Relaxed structures: IrB

The outermost plane of Ir on both faces of a (11-20) film of IrB was replaced by Ni, Ru or Rh. The film has 18 atoms in its cell. They relaxed, at the in-plane lattice that an earlier step gave it.

A (11-20) film of IrB, about 14 Å thick, relaxed in PBEsol:
18
Lattice="5.2303 0 0 0 2.6941 0 0 0 25.0742" pbc="T T F"
Ir 2.567 0 6.544
B 4.099 1.347 6.732
Ir 0.011 0 7.995
B 1.758 1.347 7.968
Ir 2.646 0 9.53
B 4.392 1.347 9.52
Ir 0.067 0 11.021
B 1.811 1.347 11.036
Ir 2.698 0 12.537
B 4.443 1.347 12.537
B 1.811 1.347 14.039
Ir 0.067 0 14.053
Ir 2.646 0 15.545
B 4.392 1.347 15.554
Ir 0.011 0 17.079
B 1.758 1.347 17.106
B 4.099 1.347 18.342
Ir 2.567 0 18.53

A (11-20) film of IrB, about 14 Å thick, with Ni for the outermost Ir, relaxed in PBEsol:
18
Lattice="5.2303 0 0 0 2.6941 0 0 0 24.9833" pbc="T T F"
Ni 2.571 0 6.699
B 3.995 1.347 6.82
Ir 0.022 0 7.929
B 1.788 1.347 7.943
Ir 2.663 0 9.479
B 4.42 1.347 9.464
Ir 0.072 0 10.973
B 1.813 1.347 10.992
Ir 2.703 0 12.492
B 4.45 1.347 12.492
Ir 0.072 0 14.011
B 1.813 1.347 13.991
Ir 2.663 0 15.504
B 4.42 1.347 15.519
B 1.788 1.347 17.04
Ir 0.022 0 17.055
B 3.995 1.347 18.163
Ni 2.571 0 18.284

A (11-20) film of IrB, about 14 Å thick, with Ru for the outermost Ir, relaxed in PBEsol:
18
Lattice="5.2303 0 0 0 2.6941 0 0 0 24.9833" pbc="T T F"
Ru 2.812 0 6.709
B 4.316 1.347 6.654
Ir 0.102 0 7.971
B 1.796 1.347 7.976
B 4.339 1.347 9.449
Ir 2.587 0 9.527
Ir 5.148 0 10.978
B 1.654 1.347 10.992
Ir 2.523 0 12.492
B 4.272 1.347 12.492
Ir 5.148 0 14.006
B 1.654 1.347 13.992
Ir 2.587 0 15.456
B 4.339 1.347 15.534
Ir 0.102 0 17.012
B 1.796 1.347 17.007
Ru 2.812 0 18.275
B 4.316 1.347 18.33

A (11-20) film of IrB, about 14 Å thick, with Rh for the outermost Ir, relaxed in PBEsol:
18
Lattice="5.2303 0 0 0 2.6941 0 0 0 24.9833" pbc="T T F"
Rh 2.576 0 6.525
B 4.094 1.347 6.713
Ir 0.01 0 7.944
B 1.76 1.347 7.935
Ir 2.643 0 9.474
B 4.391 1.347 9.475
Ir 0.066 0 10.973
B 1.812 1.347 10.989
Ir 2.696 0 12.492
B 4.44 1.347 12.492
Ir 0.066 0 14.01
B 1.812 1.347 13.994
Ir 2.643 0 15.509
B 4.391 1.347 15.508
Ir 0.01 0 17.04
B 1.76 1.347 17.048
B 4.094 1.347 18.27
Rh 2.576 0 18.458
